Cubic V3MoRu2B from first principles

The starting structure is that of Mo4Fe2C (Fd-3m), with the Mo on one of its sites replaced by V, Fe replaced by Ru, and C replaced by B.

Method
VASP relaxed the atoms and the lattice in PBE, with PBE PAW potentials (B, V_pv, Mo_pv, Ru_pv), a 520 eV cutoff, Gaussian smearing of 0.1 eV and 4×4×4 k-points along the computed cell's own vectors. The spins are collinear and spin–orbit coupling is left out, so no moment has an orbital part. An atom's moment is the part within a sphere round it, so the atoms' moments needn't add up to the cell's.

Computing times, on virtual CPUs of a shared Intel Xeon server
Method | k-points | Work | Runs | Total CPU time
PBE (VASP) | 4×4×4 | 1 cell of 28 atoms, relaxed | 5 | 5.6 h
A total includes any relaxation, mostly from another method's geometry, and further runs for band edges, spin states, other properties or references, whose cells and meshes can differ.

The PBE formation energy is against the pure elements, each relaxed by the same method, and has no fitted corrections. In a test on known compounds, such values lay typically 0.05 eV per atom from measured enthalpies, and over 0.18 in one case of ten. It doesn't show whether the crystal is stable against other compounds.

Structure
The crystal is cubic (Fd-3m). Its 28-atom cell in extended XYZ format, in Å:
28
Lattice="0 5.7294 5.7294 5.7294 0 5.7294 5.7294 5.7294 0" pbc="T T T"
B 7.162 4.297 4.297
B 7.162 7.162 7.162
B 4.297 4.297 7.162
B 4.297 7.162 4.297
V 5.729 5.729 3.632
V 5.729 3.632 5.729
V 8.594 8.594 6.497
V 7.827 5.729 5.729
V 8.594 8.594 10.692
V 8.594 6.497 8.594
V 3.632 5.729 5.729
V 8.594 10.692 8.594
V 5.729 7.827 5.729
V 5.729 5.729 7.827
V 6.497 8.594 8.594
V 10.692 8.594 8.594
Mo 4.297 4.297 1.432
Mo 1.432 1.432 1.432
Mo 4.297 1.432 4.297
Mo 1.432 4.297 4.297
Ru 3.922 7.537 7.537
Ru 10.402 10.402 10.402
Ru 10.402 6.787 6.787
Ru 7.537 7.537 3.922
Ru 6.787 10.402 6.787
Ru 7.537 3.922 7.537
Ru 6.787 6.787 10.402
Ru 3.922 3.922 3.922

Spin moments in μB, in the same order of atoms:
PBE: 0.00 0.00 0.00 0.00 0.00 0.00 0.00 0.00 0.00 0.00 0.00 0.00 0.00 0.00 0.00 0.00 0.00 0.00 0.00 0.00 0.00 0.00 0.00 0.00 0.00 0.00 0.00 0.00

Results
Net spin moment of the 28-atom cell: PBE gives 0.00 μB
Formation energy: PBE gives −0.065 eV/atom
Volume: PBE gives 13.43 Å³ per atom

In PBE the state given has no atom with a moment of 0.1 μB or more, and no gap or one of under 0.1 eV. Its spins started with sizes of 2.5 μB on V. The crystal was first relaxed from a start with parallel spins, and two other patterns of signs were then tried at that geometry. Both ended with much the same moments as the first. An order that wasn't tried may lie lower. The relaxation kept the symmetry of the atoms and their starting spins. Any distortions of under 0.02 Å were then averaged out.